Relaxed structures: LaFe3B4O12

Biaxial strain was applied to LaFe3B4O12 in the (0001) plane. Positive strain is tensile. The atoms and the rest of the lattice relaxed, so that the only stress is the imposed one.

LaFe3B4O12 (R32), -0.75% biaxial strain in the (0001) plane, spin-polarized, not the ground state, relaxed in r2SCAN (VASP):
{"group": "R32", "cell": {"a": 9.576, "c": 7.702}, "sites": [["B", "3b", 0, 0, 0.5], ["B", "9e", 0, 0.5566, 0.5], ["Fe", "9d", 0, 0.4467, 0], ["La", "3a", 0, 0, 0], ["O", "9e", 0, 0.1442, 0.5], ["O", "9e", 0, 0.4125, 0.5], ["O", "18f", 0.0292, 0.8108, 0.1873]]}

LaFe3B4O12 (R32), -0.75% biaxial strain in the (0001) plane, spin-polarized, not the ground state, relaxed in PBEsol (VASP):
{"group": "R32", "cell": {"a": 9.58, "c": 7.67}, "sites": [["B", "3b", 0, 0, 0.5], ["B", "9e", 0, 0.5561, 0.5], ["Fe", "9d", 0, 0.4471, 0], ["La", "3a", 0, 0, 0], ["O", "9e", 0, 0.1444, 0.5], ["O", "9e", 0, 0.412, 0.5], ["O", "18f", 0.0294, 0.8114, 0.1865]]}

LaFe3B4O12 (R32), +0.75% biaxial strain in the (0001) plane, spin-polarized, not the ground state, relaxed in r2SCAN (VASP):
{"group": "R32", "cell": {"a": 9.721, "c": 7.571}, "sites": [["B", "3b", 0, 0, 0.5], ["B", "9e", 0, 0.5551, 0.5], ["Fe", "9d", 0, 0.4488, 0], ["La", "3a", 0, 0, 0], ["O", "9e", 0, 0.1428, 0.5], ["O", "9e", 0, 0.4126, 0.5], ["O", "18f", 0.0268, 0.809, 0.1875]]}

LaFe3B4O12 (R32), +0.75% biaxial strain in the (0001) plane, spin-polarized, not the ground state, relaxed in PBEsol (VASP):
{"group": "R32", "cell": {"a": 9.725, "c": 7.532}, "sites": [["B", "3b", 0, 0, 0.5], ["B", "9e", 0, 0.5546, 0.5], ["Fe", "9d", 0, 0.4491, 0], ["La", "3a", 0, 0, 0], ["O", "9e", 0, 0.143, 0.5], ["O", "9e", 0, 0.4121, 0.5], ["O", "18f", 0.0269, 0.8096, 0.1869]]}

LaFe3B4O12 (R32), +1.5% biaxial strain in the (0001) plane, spin-polarized, not the ground state, relaxed in r2SCAN (VASP):
{"group": "R32", "cell": {"a": 9.793, "c": 7.508}, "sites": [["B", "3b", 0, 0, 0.5], ["B", "9e", 0, 0.5545, 0.5], ["Fe", "9d", 0, 0.4499, 0], ["La", "3a", 0, 0, 0], ["O", "9e", 0, 0.1421, 0.5], ["O", "9e", 0, 0.4127, 0.5], ["O", "18f", 0.0257, 0.8081, 0.1877]]}

LaFe3B4O12 (R32), +1.5% biaxial strain in the (0001) plane, spin-polarized, not the ground state, relaxed in PBEsol (VASP):
{"group": "R32", "cell": {"a": 9.797, "c": 7.466}, "sites": [["B", "3b", 0, 0, 0.5], ["B", "9e", 0, 0.554, 0.5], ["Fe", "9d", 0, 0.4502, 0], ["La", "3a", 0, 0, 0], ["O", "9e", 0, 0.1423, 0.5], ["O", "9e", 0, 0.4122, 0.5], ["O", "18f", 0.0258, 0.8087, 0.1871]]}

LaFe3B4O12 (R32), +1.5% biaxial strain in the (0001) plane, other dimensions held, spin-polarized, not the ground state, relaxed in r2SCAN (VASP):
{"group": "R32", "cell": {"a": 9.793, "c": 7.636}, "sites": [["B", "3b", 0, 0, 0.5], ["B", "9e", 0, 0.5544, 0.5], ["Fe", "9d", 0, 0.4498, 0], ["La", "3a", 0, 0, 0], ["O", "9e", 0, 0.1424, 0.5], ["O", "9e", 0, 0.4125, 0.5], ["O", "18f", 0.0257, 0.8083, 0.1879]]}

LaFe3B4O12 (R32), +1.5% biaxial strain in the (0001) plane, other dimensions held, spin-polarized, not the ground state, relaxed in PBEsol (VASP):
{"group": "R32", "cell": {"a": 9.797, "c": 7.6}, "sites": [["B", "3b", 0, 0, 0.5], ["B", "9e", 0, 0.5539, 0.5], ["Fe", "9d", 0, 0.4501, 0], ["La", "3a", 0, 0, 0], ["O", "9e", 0, 0.1425, 0.5], ["O", "9e", 0, 0.4119, 0.5], ["O", "18f", 0.0258, 0.8089, 0.1872]]}
